Relaxed structures: Ga2Al3As4Sb

Films of Ga2Al3As4Sb with (11-20) faces were cut to different thicknesses. Each has the bulk's composition, and bare surfaces. Indices refer to the conventional cell of the ordered crystal (R3m). The in-plane lattice was held at the bulk's, and all atoms relaxed.

The (11-20) surface of Ga2Al3As4Sb (R3m), 4.1 Å film, relaxed in PBE (GPAW):
20
Lattice="17.0545 0.0047 0 -1.001 7.0843 0 0 0 15.0677" pbc="T T F"
Sb 15.9 1.246 6.019
As 8.859 2.596 6.299
As 1.88 4.178 6.316
As 11.857 5.379 6.32
As 4.847 6.937 6.308
Al 13.647 0.443 7.244
Ga 6.664 1.986 7.269
Al -0.258 3.429 7.282
Ga 9.667 4.726 7.27
Al 2.691 6.288 7.305
Ga 10.167 1.184 7.798
Al 3.191 2.745 7.76
Al 13.147 3.985 7.828
Ga 6.163 5.528 7.795
Al -0.759 6.971 7.787
As 2.382 0.636 8.75
As 12.357 1.837 8.751
As 5.348 3.394 8.756
As 8.357 6.138 8.768
Sb 15.401 4.788 9.051

The (11-20) surface of Ga2Al3As4Sb (R3m), 6.2 Å film, relaxed in PBE (GPAW):
30
Lattice="17.0545 0.0047 0 -1.001 7.0843 0 0 0 17.1341" pbc="T T F"
Sb 16.084 0.996 6.068
As 9.022 2.452 6.301
As 2.149 3.917 6.323
As 11.945 5.297 6.32
As 5.032 6.724 6.299
Al -0.196 3.408 6.826
Al 13.587 0.515 6.931
Ga 6.674 1.955 6.914
Ga 9.606 4.779 6.927
Al 2.718 6.226 6.957
Al 16.977 0.312 8.568
As 2.438 0.551 8.567
Ga 9.808 1.586 8.567
As 12.338 1.923 8.568
Al 2.9 3.047 8.567
As 5.394 3.337 8.566
Al 12.702 4.443 8.568
Sb 15.39 4.783 8.568
Ga 5.81 5.846 8.566
As 8.322 6.17 8.567
Al 13.587 0.515 10.204
Ga 6.674 1.955 10.219
Ga 9.606 4.78 10.207
Al 2.718 6.226 10.177
Al -0.195 3.407 10.308
As 9.021 2.452 10.833
As 2.149 3.917 10.811
As 11.944 5.298 10.815
As 5.032 6.724 10.834
Sb 16.084 0.996 11.067

The (11-20) surface of Ga2Al3As4Sb (R3m), 8.3 Å film, relaxed in PBE (GPAW):
40
Lattice="17.0545 0.0047 0 -1.001 7.0843 0 0 0 19.2006" pbc="T T F"
Sb 16.062 1.013 5.923
As 8.996 2.463 6.303
As 2.15 3.922 6.315
As 11.961 5.278 6.333
As 5.057 6.727 6.306
Al -0.164 3.333 6.896
Al 13.664 0.457 7.029
Ga 6.694 1.922 7.048
Ga 9.659 4.732 7.055
Al 2.786 6.181 7.078
Al 0.007 0.203 8.299
Ga 9.883 1.504 8.449
Al 2.932 2.976 8.474
Al 12.795 4.34 8.476
Ga 5.912 5.772 8.466
As 2.477 0.501 8.613
As 12.382 1.853 8.612
As 5.409 3.302 8.646
Sb 15.46 4.721 8.63
As 8.394 6.118 8.652
As 8.895 2.576 10.549
Sb 15.96 1.179 10.571
As 1.977 4.043 10.587
As 11.881 5.395 10.589
As 4.908 6.844 10.554
Al 13.295 0.798 10.725
Ga 6.412 2.23 10.734
Al 2.432 6.518 10.726
Ga 9.382 5.047 10.752
Al -0.494 3.746 10.901
Ga 10.159 1.19 12.146
Al 3.286 2.639 12.122
Al 13.164 3.999 12.172
Ga 6.194 5.465 12.152
Al -0.665 6.875 12.305
As 2.65 0.38 12.885
As 12.461 1.736 12.868
As 5.557 3.185 12.894
As 8.495 6.005 12.898
Sb 15.562 4.555 13.277
